Relaxed structures: Mn4RhCo3

Films of Mn4RhCo3 with (100) faces were cut to different thicknesses. Each has the bulk's composition, and bare surfaces. Indices refer to the conventional cell of the ordered crystal (I4/mmm). On the cubic axes of the simpler crystal in which Co and Rh aren't told apart, (100) is of the type {110}. The in-plane lattice was held at the bulk's, and all atoms relaxed.

Mn4RhCo3 (I4/mmm), spin-polarized, relaxed in PBEsol:
{"group": "I4/mmm", "cell": {"a": 4.035, "c": 11.487}, "sites": [["Co", "2a", 0, 0, 0], ["Co", "4e", 0, 0, 0.2497], ["Mn", "8g", 0, 0.5, 0.129], ["Rh", "2b", 0, 0, 0.5]]}

Mn4RhCo3 (I4/mmm), spin-polarized, relaxed in r2SCAN+rVV10:
{"group": "I4/mmm", "cell": {"a": 4.07, "c": 11.581}, "sites": [["Co", "2a", 0, 0, 0], ["Co", "4e", 0, 0, 0.2497], ["Mn", "8g", 0, 0.5, 0.1292], ["Rh", "2b", 0, 0, 0.5]]}

The (100) surface of Mn4RhCo3 (I4/mmm), 4.0 Å film, spin-polarized, relaxed in r2SCAN:
16
Lattice="11.623 0 0 0 4.0841 0 0 0 15.0176" pbc="T T F"
Mn 1.434 0 6.015
Mn 4.404 0 5.997
Mn 7.219 0 5.997
Mn 10.189 0 6.015
Rh 0 2.042 6.712
Co 5.811 2.042 6.744
Co 2.775 2.042 6.987
Co 8.848 2.042 6.987
Co 3.036 0 8.031
Co 8.587 0 8.031
Co 0 0 8.273
Rh 5.811 0 8.306
Mn 1.407 2.042 9.021
Mn 4.378 2.042 9.003
Mn 7.245 2.042 9.003
Mn 10.216 2.042 9.021

The (100) surface of Mn4RhCo3 (I4/mmm), 4.0 Å film, spin-polarized, relaxed in PBEsol:
16
Lattice="11.4873 0 0 0 4.0353 0 0 0 15.0176" pbc="T T F"
Mn 1.577 0 6.362
Mn 9.911 0 6.362
Rh 0 2.018 6.442
Mn 4.334 0 6.534
Mn 7.153 0 6.534
Co 2.936 2.018 6.671
Co 8.551 2.018 6.671
Co 5.744 2.018 6.865
Co 0 0 8.153
Co 2.808 0 8.346
Co 8.68 0 8.346
Mn 1.41 2.018 8.483
Mn 10.078 2.018 8.483
Rh 5.744 0 8.576
Mn 4.167 2.018 8.656
Mn 7.32 2.018 8.656

The (100) surface of Mn4RhCo3 (I4/mmm), 4.0 Å film, spin-polarized, relaxed in r2SCAN+rVV10:
16
Lattice="11.5804 0 0 0 4.07 0 0 0 15.0176" pbc="T T F"
Mn 1.431 0 6.007
Mn 4.386 0 5.992
Mn 7.194 0 5.992
Mn 10.149 0 6.007
Rh 0 2.035 6.713
Co 5.79 2.035 6.75
Co 2.763 2.035 6.987
Co 8.818 2.035 6.987
Co 3.027 0 8.031
Co 8.553 0 8.031
Co 0 0 8.267
Rh 5.79 0 8.305
Mn 1.404 2.035 9.025
Mn 4.359 2.035 9.011
Mn 7.221 2.035 9.011
Mn 10.177 2.035 9.025

The (100) surface of Mn4RhCo3 (I4/mmm), 6.1 Å film, spin-polarized, relaxed in r2SCAN:
24
Lattice="11.623 0 0 0 4.0841 0 0 0 17.0353" pbc="T T F"
Rh 0 2.042 6.377
Co 2.907 2.042 6.424
Co 5.811 2.042 6.434
Co 8.716 2.042 6.424
Mn 1.484 0 6.507
Mn 4.323 0 6.489
Mn 7.3 0 6.489
Mn 10.139 0 6.507
Co 0 0 8.518
Co 2.894 0 8.518
Rh 5.811 0 8.518
Co 8.729 0 8.518
Mn 1.493 2.042 8.518
Mn 4.292 2.042 8.518
Mn 7.331 2.042 8.518
Mn 10.13 2.042 8.518
Mn 1.484 0 10.528
Mn 4.323 0 10.546
Mn 7.3 0 10.546
Mn 10.139 0 10.528
Co 2.907 2.042 10.612
Co 5.811 2.042 10.601
Co 8.716 2.042 10.612
Rh 0 2.042 10.659

The (100) surface of Mn4RhCo3 (I4/mmm), 6.1 Å film, spin-polarized, relaxed in PBEsol:
24
Lattice="11.4873 0 0 0 4.0353 0 0 0 17.0353" pbc="T T F"
Mn 4.288 0 6.433
Mn 7.199 0 6.433
Mn 1.51 0 6.49
Mn 9.977 0 6.49
Rh 0 2.018 6.559
Co 2.895 2.018 6.665
Co 5.744 2.018 6.694
Co 8.593 2.018 6.665
Co 0 0 8.518
Co 2.888 0 8.518
Rh 5.744 0 8.518
Co 8.599 0 8.518
Mn 1.475 2.018 8.518
Mn 4.254 2.018 8.518
Mn 7.234 2.018 8.518
Mn 10.012 2.018 8.518
Co 5.744 2.018 10.341
Co 2.895 2.018 10.37
Co 8.593 2.018 10.37
Mn 1.51 0 10.546
Mn 9.977 0 10.546
Rh 0 2.018 10.476
Mn 4.288 0 10.602
Mn 7.199 0 10.602

The (100) surface of Mn4RhCo3 (I4/mmm), 6.1 Å film, spin-polarized, relaxed in r2SCAN+rVV10:
24
Lattice="11.5804 0 0 0 4.07 0 0 0 17.0353" pbc="T T F"
Rh 0 2.035 6.383
Co 2.897 2.035 6.43
Co 5.79 2.035 6.44
Co 8.683 2.035 6.43
Mn 1.481 0 6.51
Mn 4.309 0 6.487
Mn 7.271 0 6.487
Mn 10.1 0 6.51
Co 0 0 8.518
Co 2.885 0 8.518
Rh 5.79 0 8.518
Co 8.695 0 8.518
Mn 1.488 2.035 8.518
Mn 4.279 2.035 8.518
Mn 7.302 2.035 8.518
Mn 10.093 2.035 8.518
Mn 1.481 0 10.526
Mn 4.309 0 10.548
Mn 7.271 0 10.548
Mn 10.1 0 10.526
Co 2.897 2.035 10.606
Co 5.79 2.035 10.595
Co 8.683 2.035 10.606
Rh 0 2.035 10.653

The (100) surface of Mn4RhCo3 (I4/mmm), 8.1 Å film, spin-polarized, relaxed in r2SCAN:
32
Lattice="11.623 0 0 0 4.0841 0 0 0 19.0529" pbc="T T F"
Rh 0 2.042 6.357
Co 2.904 2.042 6.4
Co 5.811 2.042 6.407
Co 8.719 2.042 6.4
Mn 1.483 0 6.519
Mn 4.323 0 6.479
Mn 7.3 0 6.479
Mn 10.14 0 6.519
Co 0 0 8.517
Co 2.905 0 8.504
Rh 5.811 0 8.508
Co 8.718 0 8.504
Mn 1.499 2.042 8.477
Mn 4.3 2.042 8.476
Mn 7.323 2.042 8.476
Mn 10.124 2.042 8.477
Rh 0 2.042 10.545
Co 2.906 2.042 10.548
Co 5.811 2.042 10.536
Co 8.717 2.042 10.548
Mn 1.512 0 10.577
Mn 4.313 0 10.576
Mn 7.31 0 10.576
Mn 10.111 0 10.577
Mn 4.328 2.042 12.534
Mn 7.295 2.042 12.534
Co 0 0 12.646
Mn 1.488 2.042 12.574
Mn 10.135 2.042 12.574
Co 2.908 0 12.653
Rh 5.811 0 12.696
Co 8.715 0 12.653

The (100) surface of Mn4RhCo3 (I4/mmm), 8.1 Å film, spin-polarized, relaxed in PBEsol:
32
Lattice="11.4873 0 0 0 4.0353 0 0 0 19.0529" pbc="T T F"
Mn 4.303 0 6.442
Mn 7.184 0 6.442
Mn 1.537 0 6.475
Mn 9.95 0 6.475
Rh 0 2.018 6.546
Co 2.928 2.018 6.691
Co 5.744 2.018 6.737
Co 8.56 2.018 6.691
Co 0 0 8.505
Co 2.888 0 8.542
Co 8.6 0 8.542
Mn 1.483 2.018 8.488
Mn 10.005 2.018 8.488
Rh 5.744 0 8.566
Mn 4.265 2.018 8.559
Mn 7.222 2.018 8.559
Mn 1.479 0 10.494
Mn 10.009 0 10.494
Rh 0 2.018 10.487
Co 2.856 2.018 10.511
Co 5.744 2.018 10.548
Co 8.631 2.018 10.511
Mn 4.261 0 10.564
Mn 7.226 0 10.564
Co 0 0 12.316
Co 2.816 0 12.362
Co 8.671 0 12.362
Rh 5.744 0 12.507
Mn 1.44 2.018 12.611
Mn 4.206 2.018 12.578
Mn 7.281 2.018 12.578
Mn 10.047 2.018 12.611

The (100) surface of Mn4RhCo3 (I4/mmm), 8.1 Å film, spin-polarized, relaxed in r2SCAN+rVV10:
32
Lattice="11.5804 0 0 0 4.07 0 0 0 19.0529" pbc="T T F"
Rh 0 2.035 6.367
Co 2.895 2.035 6.41
Co 5.79 2.035 6.418
Co 8.686 2.035 6.41
Mn 1.479 0 6.524
Mn 4.31 0 6.481
Mn 7.27 0 6.481
Mn 10.101 0 6.524
Co 0 0 8.518
Co 2.896 0 8.508
Rh 5.79 0 8.512
Co 8.685 0 8.508
Mn 1.494 2.035 8.481
Mn 4.285 2.035 8.481
Mn 7.296 2.035 8.481
Mn 10.087 2.035 8.481
Rh 0 2.035 10.54
Co 2.894 2.035 10.545
Co 5.79 2.035 10.535
Co 8.686 2.035 10.545
Mn 1.506 0 10.572
Mn 4.296 0 10.572
Mn 7.284 0 10.572
Mn 10.075 0 10.572
Mn 4.311 2.035 12.529
Mn 7.27 2.035 12.529
Co 0 0 12.635
Co 2.895 0 12.643
Co 8.685 0 12.643
Mn 1.48 2.035 12.572
Mn 10.1 2.035 12.572
Rh 5.79 0 12.686

The (100) surface of Mn4RhCo3 (I4/mmm), 10.1 Å film, spin-polarized, relaxed in r2SCAN:
40
Lattice="11.623 0 0 0 4.0841 0 0 0 21.0706" pbc="T T F"
Rh 0 2.042 6.361
Co 2.909 2.042 6.404
Co 5.811 2.042 6.41
Co 8.714 2.042 6.404
Mn 1.485 0 6.5
Mn 4.326 0 6.466
Mn 7.297 0 6.466
Mn 10.138 0 6.5
Co 0 0 8.499
Co 2.903 0 8.49
Rh 5.811 0 8.498
Co 8.72 0 8.49
Mn 1.498 2.042 8.472
Mn 4.301 2.042 8.48
Mn 7.322 2.042 8.48
Mn 10.125 2.042 8.472
Mn 1.503 0 10.535
Mn 4.307 0 10.535
Mn 7.316 0 10.535
Mn 10.12 0 10.535
Rh 0 2.042 10.535
Co 2.902 2.042 10.535
Co 5.811 2.042 10.535
Co 8.721 2.042 10.535
Co 0 0 12.572
Co 2.903 0 12.581
Rh 5.811 0 12.572
Co 8.72 0 12.581
Mn 1.498 2.042 12.599
Mn 4.301 2.042 12.591
Mn 7.322 2.042 12.591
Mn 10.125 2.042 12.599
Mn 1.485 0 14.57
Mn 4.326 0 14.604
Mn 7.297 0 14.604
Mn 10.138 0 14.57
Rh 0 2.042 14.71
Co 2.909 2.042 14.667
Co 5.811 2.042 14.66
Co 8.714 2.042 14.667

The (100) surface of Mn4RhCo3 (I4/mmm), 10.1 Å film, spin-polarized, relaxed in PBEsol:
40
Lattice="11.4873 0 0 0 4.0353 0 0 0 21.0706" pbc="T T F"
Mn 4.292 0 6.435
Mn 7.195 0 6.435
Mn 1.527 0 6.482
Mn 9.96 0 6.482
Rh 0 2.018 6.553
Co 2.91 2.018 6.686
Co 5.744 2.018 6.719
Co 8.577 2.018 6.686
Co 0 0 8.533
Co 2.878 0 8.55
Co 8.61 0 8.55
Mn 1.475 2.018 8.504
Mn 4.257 2.018 8.538
Mn 7.23 2.018 8.538
Mn 10.012 2.018 8.504
Rh 5.744 0 8.553
Mn 1.477 0 10.535
Mn 4.256 0 10.535
Mn 7.232 0 10.535
Mn 10.011 0 10.535
Rh 0 2.018 10.535
Co 2.868 2.018 10.535
Co 5.744 2.018 10.535
Co 8.62 2.018 10.535
Co 0 0 12.537
Co 2.878 0 12.521
Rh 5.744 0 12.517
Co 8.61 0 12.521
Mn 4.257 2.018 12.533
Mn 7.23 2.018 12.533
Mn 1.475 2.018 12.567
Mn 10.012 2.018 12.567
Co 2.91 2.018 14.384
Co 5.744 2.018 14.352
Co 8.577 2.018 14.384
Rh 0 2.018 14.517
Mn 1.527 0 14.589
Mn 4.292 0 14.636
Mn 7.195 0 14.636
Mn 9.96 0 14.589

The (100) surface of Mn4RhCo3 (I4/mmm), 10.1 Å film, spin-polarized, relaxed in r2SCAN+rVV10:
40
Lattice="11.5804 0 0 0 4.07 0 0 0 21.0706" pbc="T T F"
Rh 0 2.035 6.376
Co 2.903 2.035 6.42
Co 5.79 2.035 6.427
Co 8.678 2.035 6.42
Mn 1.484 0 6.508
Mn 4.314 0 6.47
Mn 7.267 0 6.47
Mn 10.096 0 6.508
Co 0 0 8.505
Co 2.894 0 8.499
Rh 5.79 0 8.509
Co 8.687 0 8.499
Mn 1.493 2.035 8.478
Mn 4.287 2.035 8.486
Mn 7.294 2.035 8.486
Mn 10.088 2.035 8.478
Mn 1.497 0 10.535
Mn 4.291 0 10.535
Mn 7.29 0 10.535
Mn 10.084 0 10.535
Rh 0 2.035 10.535
Co 2.892 2.035 10.535
Co 5.79 2.035 10.535
Co 8.688 2.035 10.535
Co 0 0 12.566
Co 2.894 0 12.571
Rh 5.79 0 12.562
Co 8.687 0 12.571
Mn 1.493 2.035 12.592
Mn 4.287 2.035 12.584
Mn 7.294 2.035 12.584
Mn 10.088 2.035 12.592
Mn 1.484 0 14.562
Mn 4.314 0 14.6
Mn 7.267 0 14.6
Mn 10.096 0 14.562
Co 5.79 2.035 14.644
Rh 0 2.035 14.694
Co 2.903 2.035 14.651
Co 8.678 2.035 14.651
